Relaxed structures: YPtPdIn

Superlattices of YPtPdIn and YPtNiIn were built with (0001) interfaces. Each has n planes of Pd and then n of Ni, and n was varied. Each stands free: its atoms and lattice relaxed, so the two kinds of layer share one in-plane lattice. The two pure crystals are given unstrained, in the same structure.

Y2Pt2NiPdIn2 (P3m1), 1 + 1 superlattice, relaxed in PBEsol (GPAW):
{"group": "P3m1", "cell": {"a": 4.492, "c": 8.739}, "sites": [["In", "1a", 0, 0, 0.2574], ["In", "1a", 0, 0, 0.7449], ["Ni", "1b", "1/3", "2/3", 0.3321], ["Pd", "1c", "2/3", "1/3", 0.8357], ["Pt", "1b", "1/3", "2/3", 0.6487], ["Pt", "1c", "2/3", "1/3", 0.1641], ["Y", "1b", "1/3", "2/3", 0.0039], ["Y", "1c", "2/3", "1/3", 0.4945]]}

Y2Pt2NiPdIn2 (P3m1), 2 + 2 superlattice, relaxed in r2SCAN (VASP):
{"group": "P3m1", "cell": {"a": 4.526, "c": 17.682}, "sites": [["In", "1a", 0, 0, 0.1315], ["In", "1a", 0, 0, 0.3759], ["In", "1a", 0, 0, 0.619], ["In", "1a", 0, 0, 0.8747], ["Ni", "1b", "1/3", "2/3", 0.1688], ["Ni", "1c", "2/3", "1/3", 0.4148], ["Pd", "1b", "1/3", "2/3", 0.6658], ["Pd", "1c", "2/3", "1/3", 0.9206], ["Pt", "1b", "1/3", "2/3", 0.3264], ["Pt", "1b", "1/3", "2/3", 0.8294], ["Pt", "1c", "2/3", "1/3", 0.0852], ["Pt", "1c", "2/3", "1/3", 0.5706], ["Y", "1b", "1/3", "2/3", 0.0053], ["Y", "1b", "1/3", "2/3", 0.4937], ["Y", "1c", "2/3", "1/3", 0.251], ["Y", "1c", "2/3", "1/3", 0.7484]]}

Y2Pt2NiPdIn2 (P3m1), 2 + 2 superlattice, relaxed in PBEsol (GPAW):
{"group": "P3m1", "cell": {"a": 4.498, "c": 17.418}, "sites": [["In", "1a", 0, 0, 0.1319], ["In", "1a", 0, 0, 0.3765], ["In", "1a", 0, 0, 0.6194], ["In", "1a", 0, 0, 0.8747], ["Ni", "1b", "1/3", "2/3", 0.1683], ["Ni", "1c", "2/3", "1/3", 0.4145], ["Pd", "1b", "1/3", "2/3", 0.6656], ["Pd", "1c", "2/3", "1/3", 0.9201], ["Pt", "1b", "1/3", "2/3", 0.3264], ["Pt", "1b", "1/3", "2/3", 0.8297], ["Pt", "1c", "2/3", "1/3", 0.0849], ["Pt", "1c", "2/3", "1/3", 0.5713], ["Y", "1b", "1/3", "2/3", 0.0049], ["Y", "1b", "1/3", "2/3", 0.4939], ["Y", "1c", "2/3", "1/3", 0.251], ["Y", "1c", "2/3", "1/3", 0.7481]]}

YPtNiIn (P63mc), relaxed in PBEsol (GPAW):
{"group": "P6_3mc", "cell": {"a": 4.454, "c": 8.589}, "sites": [["In", "2a", 0, 0, 0.257], ["Ni", "2b", "1/3", "2/3", 0.3318], ["Pt", "2b", "1/3", "2/3", 0.6538], ["Y", "2b", "1/3", "2/3", 0.998]]}
